Crystal record: Ni3V2O8 (P-1)

This crystal was modelled from Cu3V2O8 (P-1) by replacing Cu by Zn, then replacing Zn by Ni.

r2SCAN: meta-GGA DFT (our DFT code), gave the structure
evGW0@r2SCAN: many-body GW (VASP), at the r2SCAN geometry

Computing times, on virtual CPUs of a shared AMD EPYC server
Method | k-points | One run
r2SCAN (our DFT code) | 5×6×4 | 3.1 min on 1 CPU
MS0 (VASP) | 5×6×4 | not given
r2SCAN+rVV10 (our DFT code) | 5×6×4 | 79 s on 2 CPUs
evGW0@r2SCAN (VASP) | 2×2×2 | not given
PBEsol+DMFT (w2dynamics) | 8×8×6 | not given
One run is the wall time to compute the 13-atom cell from scratch, at fixed geometry with those k-points, plus any analysis of its bands, orbitals and charges, which differs between methods. DMFT's k-points and times are for primitive cells, which can have fewer atoms, and one run covers its bands and all the iterations of its loop.

The evGW0@r2SCAN gap is rough, as its basis and k-mesh aren't fully converged. Bulk Ni3V2O8 was computed with parallel spins. At its relaxed geometry under PBEsol, the lower of two antiparallel starts ends within 15 meV per magnetic atom, so the true order is left open.

Property | Method and value
Band gap (eV) | r2SCAN gives 1.02, evGW0@r2SCAN gives 2.88
Formation energy (eV/atom) | r2SCAN gives −1.863
Spin moment per atom (μB) | r2SCAN gives 0.31
Volume per atom (Å³) | r2SCAN gives 11.32

In r2SCAN the valence edge is mainly Ni d and O p. The machine-learned potential CHGNet 0.3.0 disagrees on the volume per atom, giving 12.47 Å³. AM05 in the program Quantum ESPRESSO disagrees on the band gap, giving 0.00 eV. The hybrid HSE06 in our DFT code has no result, as its spin state isn't that of the method which corrects for its k-mesh. The hybrid PBE0 in our DFT code has no result, as its spin state isn't that of the method which corrects for its k-mesh. Dynamical mean-field theory (PBEsol+DMFT in w2dynamics; U = 8.9 eV and J = 0.93 eV on Ni d; U = 5.8 eV and J = 0.64 eV on V d; a static U of 8 eV on O p) describes the paramagnet at 600 K. Such results depend on U and J, and a gap is typically 0.6 eV off. The paramagnet is an insulator, whose states are 55% V and Ni d just below the gap and 79% just above. It has a gap of about 2.1 eV and unscreened d moments of up to 1.9 μB.

A sample of this composition has been made, with a cell that fits Cmce (Seo et al., 2013).

At 0 K, r2SCAN finds no imaginary vibration at the zone centre.

{"space_group": "P-1 (No. 2)", "abc_angstrom": [5.058, 5.139, 6.486], "angles": [68.95, 77.7, 70.13], "sites": [["O", "2i", 0.1487, 0.327, 0.3629], ["O", "2i", 0.2326, 0.2223, 0.9691], ["O", "2i", 0.705, 0.2046, 0.1729], ["O", "2i", 0.615, 0.2327, 0.6236], ["V", "2i", 0.3799, 0.1223, 0.2202], ["Ni", "1a", 0, 0, 0], ["Ni", "2i", 0.2554, 0.5328, 0.673]]}